Relaxed structures: WMo3S3Se5

In WMo3S3Se5, every Mo atom was replaced by Ti, Ta or Re. Each began in the structure of WMo3S3Se5, and the atoms and the lattice relaxed within its symmetry.

WMo3S3Se5 (Pm), relaxed in PBE+D3(BJ) (VASP):
{"group": "Pm", "cell": {"a": 5.591, "b": 3.231, "c": 12.552, "beta": 90.45}, "sites": [["Mo", "1a", 0.3254, 0, 0.2471], ["Mo", "1a", 0.664, 0, 0.7508], ["Mo", "1b", 0.1766, 0.5, 0.7503], ["S", "1a", 0.3346, 0, 0.6271], ["S", "1a", 0.3379, 0, 0.874], ["S", "1b", 0.1612, 0.5, 0.1249], ["Se", "1a", 0.6593, 0, 0.112], ["Se", "1a", 0.664, 0, 0.3813], ["Se", "1b", 0.167, 0.5, 0.3844], ["Se", "1b", 0.8349, 0.5, 0.6168], ["Se", "1b", 0.8409, 0.5, 0.8845], ["W", "1b", 0.8342, 0.5, 0.2469]]}

WTi3S3Se5 (Pm), held on the lattice of WMo3S3Se5, relaxed in PBE+D3(BJ) (VASP):
{"group": "Pm", "cell": {"a": 5.591, "b": 3.231, "c": 12.554, "beta": 90.44}, "sites": [["S", "1a", 0.3357, 0, 0.6294], ["S", "1a", 0.3397, 0, 0.8736], ["S", "1b", 0.1628, 0.5, 0.1225], ["Se", "1a", 0.6606, 0, 0.1136], ["Se", "1a", 0.6625, 0, 0.3782], ["Se", "1b", 0.1671, 0.5, 0.3864], ["Se", "1b", 0.8364, 0.5, 0.6183], ["Se", "1b", 0.8417, 0.5, 0.8848], ["Ti", "1a", 0.3111, 0, 0.244], ["Ti", "1a", 0.6659, 0, 0.7514], ["Ti", "1b", 0.1763, 0.5, 0.7516], ["W", "1b", 0.8402, 0.5, 0.2464]]}
